Relaxed structures: Hf3TaNb2N6

One point defect at a time was put into Hf3TaNb2N6: Nb vacancy (site 2 of 2); Hf vacancy (site 3 of 3). The perfect cell has 48 atoms. Its lattice was held, and the atoms relaxed.

A neutral Nb vacancy (site 2 of 2) in Hf3TaNb2N6 (P3m1), 48-atom cell, relaxed in LDA:
{"group": "P3m1", "cell": {"a": 6.03, "c": 16.278}, "sites": [["Hf", "1a", 0, 0, 0.5824], ["Hf", "1a", 0, 0, 0.9173], ["Hf", "1c", "2/3", "1/3", 0.7499], ["Hf", "3d", 0.0011, 0.5005, 0.9179], ["Hf", "3d", 0.0011, 0.5005, 0.5821], ["Hf", "3d", 0.1666, 0.3332, 0.75], ["N", "1b", "1/3", "2/3", 0.0067], ["N", "1b", "1/3", "2/3", 0.1685], ["N", "1b", "1/3", "2/3", 0.3303], ["N", "1b", "1/3", "2/3", 0.494], ["N", "1b", "1/3", "2/3", 0.6659], ["N", "1b", "1/3", "2/3", 0.8344], ["N", "3d", 0.3286, 0.1643, 0.0055], ["N", "3d", 0.3291, 0.1646, 0.4951], ["N", "3d", 0.3341, 0.167, 0.6658], ["N", "3d", 0.3343, 0.1671, 0.8345], ["N", "3d", 0.3471, 0.1735, 0.1658], ["N", "3d", 0.3478, 0.1739, 0.3332], ["Nb", "1c", "2/3", "1/3", 0.4167], ["Nb", "3d", 0.1654, 0.3309, 0.4115], ["Nb", "3d", 0.5053, 0.0106, 0.2502], ["Ta", "1c", "2/3", "1/3", 0.0831], ["Ta", "3d", 0.1652, 0.3303, 0.0885]]}

A neutral Hf vacancy (site 3 of 3) in Hf3TaNb2N6 (P3m1), 48-atom cell, relaxed in LDA:
{"group": "P3m1", "cell": {"a": 6.03, "c": 16.278}, "sites": [["Hf", "1a", 0, 0, 0.9147], ["Hf", "1c", "2/3", "1/3", 0.7523], ["Hf", "3d", 0.0015, 0.5007, 0.9142], ["Hf", "3d", 0.1646, 0.3292, 0.7474], ["Hf", "3d", 0.5048, 0.0097, 0.5827], ["N", "1b", "1/3", "2/3", 0.0025], ["N", "1b", "1/3", "2/3", 0.1664], ["N", "1b", "1/3", "2/3", 0.3346], ["N", "1b", "1/3", "2/3", 0.4998], ["N", "1b", "1/3", "2/3", 0.6638], ["N", "1b", "1/3", "2/3", 0.8318], ["N", "3d", 0.3301, 0.1651, 0.3336], ["N", "3d", 0.3321, 0.1661, 0.8338], ["N", "3d", 0.3332, 0.1666, 0.1664], ["N", "3d", 0.3339, 0.1669, 0.0028], ["N", "3d", 0.3439, 0.172, 0.4964], ["N", "3d", 0.344, 0.172, 0.6683], ["Nb", "1a", 0, 0, 0.2514], ["Nb", "1c", "2/3", "1/3", 0.4147], ["Nb", "3d", 0.0009, 0.5004, 0.2511], ["Nb", "3d", 0.1654, 0.3309, 0.4203], ["Ta", "1c", "2/3", "1/3", 0.0831], ["Ta", "3d", 0.1667, 0.3333, 0.0832]]}
